Relaxed structures: Li2TlAlSe4

In Li2TlAlSe4, a fraction x of the Se atoms was replaced by S. Every composition used one cell of 16 atoms with 8 of these sites, and the atoms and the lattice relaxed.

Li2TlAlSe4 (C2), relaxed in PBEsol (GPAW):
{"group": "C2", "cell": {"a": 8.389, "b": 11.337, "c": 5.933, "beta": 134.98}, "sites": [["Al", "2b", 0, 0.25, 0.5], ["Li", "2a", 0, 0.9999, 0], ["Li", "2b", 0, 0.7499, 0.5], ["Se", "4c", 0.2293, 0.1343, 0.9777], ["Se", "4c", 0.2483, 0.3658, 0.5189], ["Tl", "2a", 0, 0.5, 0]]}

Li2TlAlS4 (C2), relaxed in PBEsol (GPAW):
{"group": "C2", "cell": {"a": 7.99, "b": 10.784, "c": 5.65, "beta": 134.99}, "sites": [["Al", "2b", 0, 0.25, 0.5], ["Li", "2a", 0, 0, 0], ["Li", "2b", 0, 0.75, 0.5], ["S", "4c", 0.2275, 0.1348, 0.973], ["S", "4c", 0.2454, 0.3653, 0.5178], ["Tl", "2a", 0, 0.5, 0]]}
